Computed properties of Nb4Co3Ir (I4/mmm)

This crystal was built from NbIr (P4/mmm) by replacing 75% of the Ir by Co in an ordered pattern.

Our DFT code relaxed the cell in r2SCAN, with our DFT code's soft PAW datasets, plane waves to 500 eV, Gaussian smearing of 0.1 eV. A copy was also relaxed with the hybrid HSE06 (our DFT code) and PBEsol (our DFT code).

Computing times, on virtual CPUs of a shared AMD EPYC server
Method | k-points | One run
r2SCAN (our DFT code) | 9×9×9 | 67 s on 1 CPU
PBEsol (our DFT code) | 9×9×9 | 44 s on 1 CPU
r2SCAN (our DFT code, second run) | 9×9×9 | 35 s on 1 CPU
HSE06 (our DFT code) | 7×7×7 | 50 s on 6 CPUs
HSE12s (our DFT code) | 7×7×7 | 51 s on 6 CPUs
RPA@r2SCAN (VASP) | n/a | not given
One run is the wall time to compute the 8-atom cell from scratch, at fixed geometry with those k-points, plus any analysis of its bands, orbitals and charges, which differs between methods. The RPA's time for a cell covers about twenty starts of its program, on the primitive cell and several k-meshes, which count as one run.

The properties listed below are for a state with no moment on Co. HSE06 tends to make a metal's bands too wide and its moments too large, so a GGA is often nearer to measurement. The density of states is a broadened average over interpolated bands, and can be 20% or more from the value at the Fermi level itself.

The crystal is tetragonal (I4/mmm). Its primitive cell in POSCAR format:
Nb4Co3Ir
1.0
2.7936 2.7936 3.7031
-2.7936 2.7936 -3.7031
-2.7936 -2.7936 3.7031
Nb Co Ir
4 3 1
Direct
0 0 0
0 0.5 0.5
0.5 0 0.5
0.5 0.5 0
0.5 0 0
0.5 0.5 0.5
0 0 0.5
0 0.5 0

Property | Method and value
Formation energy (eV/atom) | r2SCAN gives −0.083, HSE06 gives 0.076, PBEsol gives −0.176
Volume per atom (Å³) | r2SCAN gives 14.45, HSE06 gives 14.25, PBEsol gives 14.19
Bulk modulus (GPa) | HSE06 gives 239, PBEsol gives 238
Density of states within 0.4 eV of E_F (states/eV per atom) | r2SCAN gives 0.99, HSE06 gives 0.78, PBEsol gives 1.04
Shear modulus (GPa) | HSE06 gives 69, PBEsol gives 72
Debye temperature from elasticity (K) | HSE06 gives 349, PBEsol gives 356

It has no band gap in r2SCAN, and the states at the Fermi level are mainly Nb d and Co d. It has none in HSE06 or HSE12s either.

At 0 K, r2SCAN finds no imaginary vibration at the zone centre, though the hybrid HSE12s in our DFT code finds it unstable against strain. Its r2SCAN energy of mixing from NbIr and NbCo in the P4/mmm structure is +17 meV/atom. The RPA's numerical error is about 5 meV per atom in a crystal with a clear gap and 15 in one without, or at times three times that, so it doesn't resolve smaller differences. Its formation energies count from magnetic elements whose own energies can be 0.1 to 0.2 eV per atom off. In RPA@r2SCAN (VASP), at the r2SCAN geometry, this crystal's formation energy from the elements is −0.133 eV/atom, and its energy of mixing from NbIr and NbCo in the P4/mmm structure is 12.1 meV/atom.